Relaxed structures: Ga3Al4P3Sb4

One point defect at a time was put into Ga3Al4P3Sb4: Ga vacancy (next to 4 Sb); Ga vacancy (next to 2 P and 2 Sb); Sb vacancy (site 1 of 4). The perfect cell has 42 atoms. Its lattice was held, and the atoms relaxed.

Ga3Al4P3Sb4 (Cm), relaxed in PBEsol:
{"group": "Cm", "cell": {"a": 17.956, "b": 4.136, "c": 10.115, "beta": 112.09}, "sites": [["Al", "2a", 0.2208, 0.5, 0.1685], ["Al", "2a", 0.293, 0, 0.8477], ["Al", "2a", 0.3448, 0.5, 0.5744], ["Al", "2a", 0.4886, 0.5, 0.0016], ["Ga", "2a", 0.0711, 0.5, 0.7194], ["Ga", "2a", 0.1399, 0, 0.4039], ["Ga", "2a", 0.4423, 0, 0.2872], ["P", "2a", 0.0022, 0, 0.2466], ["P", "2a", 0.2107, 0.5, 0.3954], ["P", "2a", 0.3558, 0.5, 0.8193], ["Sb", "2a", 0.0717, 0.5, 0.9776], ["Sb", "2a", 0.1428, 0, 0.6661], ["Sb", "2a", 0.2924, 0, 0.1087], ["Sb", "2a", 0.4238, 0, 0.5335]]}

A neutral Ga vacancy (next to 4 Sb) in Ga3Al4P3Sb4 (Cm), 42-atom cell, relaxed in PBEsol:
41
Lattice="-3.7919 0 9.3772 8.978 -6.2041 -0.0113 8.978 6.2041 -0.0113" pbc="T T T"
Al 9.188 -2.068 0
Al 0.205 -0.073 0.007
Al 9.183 2.141 -0.004
Sb 7.611 -4.164 0.208
Sb 7.611 0.028 0.208
Sb 7.572 4.136 0.675
Al 3.149 -2.068 1.364
Al 12.178 -0.032 1.477
Al 3.2 2.1 1.489
P 10.874 -2.068 1.728
P 1.947 0.015 1.682
P 10.925 2.053 1.67
Ga 6.611 -4.259 2.631
Ga 6.611 0.123 2.631
Sb 5.172 -2.068 3.081
Sb 14.293 -0.361 3.086
Sb 5.315 2.429 3.098
Al 1.128 -0.082 3.949
Al 10.106 2.15 3.937
Al 10.144 -2.068 4.049
Sb 8.291 4.136 4.008
Sb 8.562 -4.169 4.368
Sb 8.562 0.033 4.368
Ga 13.175 -0.013 5.482
Ga 4.197 2.081 5.493
Ga 4.2 -2.068 5.551
P 2.883 -0.015 5.615
P 11.861 2.083 5.604
P 11.882 -2.068 5.756
Ga 7.267 4.136 6.515
Ga 7.304 -4.15 6.696
Ga 7.304 0.014 6.696
P 15.018 -0.028 7.025
P 6.04 2.096 7.036
P 6.069 -2.068 7.062
Al 1.877 0.013 7.768
Al 10.855 2.055 7.757
Al 10.942 -2.068 7.973
Sb 0.326 -2.068 8.23
Sb 9.338 -0.014 8.374
Sb 0.36 2.082 8.385

A neutral Ga vacancy (next to 2 P and 2 Sb) in Ga3Al4P3Sb4 (Cm), 42-atom cell, relaxed in PBEsol:
41
Lattice="-3.7919 0 9.3772 8.978 -6.2041 -0.0113 8.978 6.2041 -0.0113" pbc="T T T"
Sb 7.506 -4.175 0.177
Sb 7.506 4.175 0.177
Sb 7.696 0 0.39
Al 11.986 0 1.156
Al 3.168 -2.053 1.422
Al 3.168 2.053 1.422
P 10.855 -2.098 1.645
P 10.855 2.098 1.645
P 1.898 0 1.698
Ga 6.642 -4.157 2.629
Ga 6.642 4.157 2.629
Ga 6.683 0 2.865
Sb 14.024 0 2.946
Sb 5.152 -2.078 3.182
Sb 5.152 2.078 3.182
Al 10.18 -2.06 3.978
Al 1.227 0 4.039
Al 10.18 2.06 3.978
Sb 8.574 -4.147 4.39
Sb 8.574 4.147 4.39
Sb 8.663 0 4.724
Ga 13.149 0 5.495
P 11.911 -2.1 5.633
P 11.911 2.1 5.633
Ga 4.315 -2.065 5.689
P 2.97 0 5.746
Ga 4.315 2.065 5.689
Ga 7.263 -4.151 6.718
Ga 7.263 4.151 6.718
P 15.027 0 6.999
P 6.221 -2.065 7.077
P 6.221 2.065 7.077
Al 10.762 -2.007 7.698
Al 10.762 2.007 7.698
Sb 8.989 0 7.772
Al 1.959 0 7.911
Sb 0.368 -2.054 8.346
Sb 0.368 2.054 8.346
Al 5.392 -2.14 9.28
Al -3.596 0 9.339
Al 5.392 2.14 9.28

A neutral Sb vacancy (site 1 of 4) in Ga3Al4P3Sb4 (Cm), 42-atom cell, relaxed in PBEsol:
41
Lattice="-3.7919 0 9.3772 8.978 -6.2041 -0.0113 8.978 6.2041 -0.0113" pbc="T T T"
Al 9.134 -2.068 0.058
Sb 7.727 -4.405 0.203
Sb 7.727 0.269 0.203
Al 3.19 -2.068 1.381
Al 12.04 0.031 1.46
Al 3.062 2.037 1.472
P 1.875 -0.07 1.686
P 10.853 2.138 1.675
P 10.828 -2.068 1.801
Ga 6.554 4.136 1.75
Ga 6.652 -4.212 2.598
Ga 6.652 0.076 2.598
Sb 5.217 -2.068 3.078
Sb 14.126 -0.108 3.075
Sb 5.149 2.176 3.087
Al 1.158 -0.084 3.979
Al 10.136 2.152 3.967
Sb 8.348 4.136 3.972
Al 10.142 -2.068 4.165
Sb 8.557 -4.184 4.403
Sb 8.557 0.048 4.403
Ga 4.233 -2.068 5.558
P 2.913 0 5.646
Ga 13.201 -0.049 5.586
Ga 4.223 2.117 5.598
P 11.891 2.068 5.635
P 11.862 -2.068 5.951
Ga 7.318 4.136 6.458
Ga 7.304 -4.135 6.74
Ga 7.304 -0.001 6.74
P 6.06 -2.068 7.118
P 6.09 2.129 7.08
P 6.09 6.143 7.08
Al 1.937 0.014 7.827
Al 10.915 2.054 7.816
Sb 0.364 -2.068 8.234
Al 10.935 -2.068 8.244
Sb 9.342 0.02 8.421
Sb 0.364 2.048 8.433
Al 5.381 2.663 9.361
Al 5.381 5.609 9.361
